Crystal record: CaPdAg4 (F-43m)

The starting structure is a calculated one from the Alexandria database (agm001171910).

r2SCAN: meta-GGA DFT (our DFT code), gave the structure
HSE06: hybrid DFT (our DFT code), relaxed for itself

Computing times, on virtual CPUs of a shared AMD EPYC server
Method | k-points | One run
r2SCAN (our DFT code) | 9×9×9 | 61 s on 1 CPU
r2SCAN+SOC (our DFT code) | 9×9×9 | 98 s on 1 CPU
HSE06 (our DFT code) | 7×7×7 | 54 s on 6 CPUs
One run is the wall time to compute the 6-atom cell from scratch, at fixed geometry with those k-points, plus any analysis of its bands, orbitals and charges, which differs between methods.

The plasma energy is the unscreened one, from the bands' slopes on the Fermi surface, which was sampled on a fine grid of its own, and not on the k-mesh. It is not the plasmon's energy, which is shifted by transitions between bands. Among metals that have been measured, Drude fits to optical data mostly come within 10% of such values for simple and noble metals. They are up to about 40% lower for transition metals and their compounds, and lower still for strongly correlated ones. The resistivity is only the part that phonons cause in a perfect, ordered crystal, by the Boltzmann equation with harmonic phonons and no thermal expansion. In tests, half of 74 compounds measured 1.1 to 2 times r2SCAN's value, or 1.2 to 2.1 times PBEsol's, in part from their defects. A quarter measured more, carbides often several times as much, and a few about a third less than was computed. HSE06 tends to make a metal's bands too wide and its moments too large, so a GGA is often nearer to measurement.

The crystal is cubic (F-43m). Its primitive cell in JSON:
{"lattice_angstrom": [[0.0, 3.8622, 3.8622], [3.8622, 0.0, 3.8622], [3.8622, 3.8622, 0.0]], "species": ["Ca", "Pd", "Ag", "Ag", "Ag", "Ag"], "fractional": [[0.0, 0.0, 0.0], [0.75, 0.75, 0.75], [0.3754, 0.8737, 0.3754], [0.3754, 0.3754, 0.8737], [0.3754, 0.3754, 0.3754], [0.8737, 0.3754, 0.3754]]}

Property | Method and value
Formation energy (eV/atom) | r2SCAN gives −0.190, HSE06 gives −0.217
Volume per atom (Å³) | r2SCAN gives 19.20, HSE06 gives 19.72
Resistivity from phonons at 300 K (mean over directions), in μΩ cm | r2SCAN gives 15.3
Drude plasma energy (mean over directions), in eV | r2SCAN gives 5.37

It has no band gap in r2SCAN. It has none in HSE06 either. VdW-DF2 in the program VASP disagrees on the volume per atom, giving 21.75 Å³. Local-orbital BLYP in the program SIESTA disagrees on the volume per atom, giving 21.31 Å³.

At 0 K, r2SCAN finds no imaginary vibration in a supercell of 48 atoms, though the machine-learned potential MACE-MPA-0 finds a vibration that is very soft or unstable.